Crystal record: PrCrC2 (P41)

The starting structure is that of LaRhC2 (P41), with La replaced by Pr, and Rh replaced by Cr.

Method
VASP relaxed the atoms and the lattice in PBE, with PBE PAW potentials (C, Cr_pv, Pr_3), a 520 eV cutoff, Gaussian smearing of 0.1 eV and 7×7×2 k-points along the computed cell's own vectors. The spins are collinear and spin–orbit coupling is left out, so no moment has an orbital part. An atom's moment is the part within a sphere round it, so the atoms' moments needn't add up to the cell's. In a test, such moments on V to Ni lay typically 0.2 to 0.4 μB from measured ordered moments. In a test, a search of spin orders like the one below ended with antiparallel spins for three in four known antiferromagnets, and with parallel ones for seven in eight ferromagnets.

Computing times, on virtual CPUs of a shared Intel Xeon server
Method | k-points | Work | Runs | Total CPU time
PBE (VASP) | 7×7×2 | 1 cell of 16 atoms, relaxed | 5 | 87 min
A total includes any relaxation, mostly from another method's geometry, and further runs for band edges, spin states, other properties or references, whose cells and meshes can differ.

The 4f electrons of Pr are frozen in the core, as in Pr³⁺, so no computed moment includes theirs. By Hund's rules the free ion has 3.2 μB, from spin and orbit together, and a crystal's field can lower that. The PBE formation energy is against the pure elements, each relaxed by the same method, and has no fitted corrections. In a test on known compounds, such values lay typically 0.05 eV per atom from measured enthalpies, and over 0.18 in one case of ten. It doesn't show whether the crystal is stable against other compounds.

Structure
The crystal is tetragonal (P41). Its 16-atom cell in POSCAR format:
PrCrC2
1.0
3.9094 0 0
0 3.9094 0
0 0 14.8979
C Cr Pr
8 4 4
Direct
0.6635 0.3714 0.5895
0.6286 0.6635 0.8395
0.3714 0.3365 0.3395
0.3365 0.6286 0.0895
0.883 0.3735 0.512
0.6265 0.883 0.762
0.3735 0.117 0.262
0.117 0.6265 0.012
0.6246 0.6295 0.9719
0.3705 0.6246 0.2219
0.6295 0.3754 0.7219
0.3754 0.3705 0.4719
0.8722 0.8742 0.3703
0.1258 0.8722 0.6203
0.8742 0.1278 0.1203
0.1278 0.1258 0.8703

Spin moments in μB, without the 4f electrons of Pr, in the same order of atoms:
PBE: −0.06 −0.06 −0.06 −0.06 −0.06 −0.06 −0.06 −0.06 2.03 2.03 2.03 2.03 −0.01 −0.01 −0.01 −0.01

Results
Net spin moment of the 16-atom cell, without the 4f electrons of Pr: PBE gives 7.96 μB
Formation energy: PBE gives −0.034 eV/atom
Volume: PBE gives 14.23 Å³ per atom

In PBE the state given has parallel spins, and no gap or one of under 0.1 eV. Its spins started with sizes of 3 μB on Cr. The crystal was first relaxed from a start with parallel spins, and two other patterns of signs were then tried at that geometry. The first state is the one given. The nearest other had antiparallel spins that don't cancel, with a net moment of 3.76 μB for this cell, and lay 43 meV per atom of Cr above it. An order that wasn't tried may lie lower. The relaxation kept the symmetry of the atoms and their starting spins. Any distortions of under 0.02 Å were then averaged out.